Crystal record: Gd3GeSi (Cmmm)

The starting structure is that of Ce3Si2 (Cmmm), with Ce replaced by Gd, and the Si on one of its sites replaced by Ge.

VASP relaxed the atoms and the lattice in PBE+U, with PBE PAW potentials (Si, Ge_d, Gd), a 520 eV cutoff, Gaussian smearing of 0.1 eV, U = 6 eV on Gd f and 4×4×6 k-points along the computed cell's own vectors. The spins are collinear and spin–orbit coupling is left out, so no moment has an orbital part. An atom's moment is the part within a sphere round it, so the atoms' moments needn't add up to the cell's. In a test, a search of spin orders like the one below ended with antiparallel spins for three in four known antiferromagnets, and with parallel ones for seven in eight ferromagnets.

Computing times, on virtual CPUs of a shared server
Method | k-points | Work | Runs | Total CPU time
PBE+U (VASP) | 4×4×6 | 1 cell of 10 atoms, relaxed | 7 | 92 h
A total includes any relaxation, mostly from another method's geometry, and further runs for band edges, spin states, other properties or references, whose cells and meshes can differ.

The PBE+U formation energy is against the pure elements, each relaxed by the same method, and has no fitted corrections. In a test on known compounds, such values lay typically 0.05 eV per atom from measured enthalpies, and over 0.18 in one case of ten. It doesn't show whether the crystal is stable against other compounds.

Property | Method and value
Net spin moment of the 10-atom cell | PBE+U gives 46.53 μB
Formation energy | PBE+U gives −0.700 eV/atom
Volume | PBE+U gives 24.98 Å³ per atom

In PBE+U the state given has parallel spins, and no gap or one of under 0.1 eV. Its spins started with sizes of 7 μB on Gd. The crystal was first relaxed from a start with parallel spins, and two other patterns of signs were then tried at that geometry. The first state is the one given. The nearest other had antiparallel spins that cancel, and lay 10 meV per atom of Gd above it. An order that wasn't tried may lie lower. The relaxation kept the symmetry of the atoms and their starting spins. Any distortions of under 0.02 Å were then averaged out.

The crystal is orthorhombic (Cmmm). Its 10-atom cell in fractional coordinates:
a, b, c = 7.718, 7.718, 4.193 Å; α, β, γ = 90°, 90°, 89.6°
Si 0.8844 0.1156 0
Si 0.1156 0.8844 0
Ge 0.3791 0.3791 0
Ge 0.6209 0.6209 0
Gd 0.5 0 0
Gd 0 0.5 0
Gd 0.3236 0.6764 0.5
Gd 0.6764 0.3236 0.5
Gd 0.8289 0.8289 0.5
Gd 0.1711 0.1711 0.5

Spin moments in μB, in the same order of atoms:
PBE+U: −0.05 −0.05 −0.03 −0.03 7.16 7.16 7.06 7.06 7.06 7.06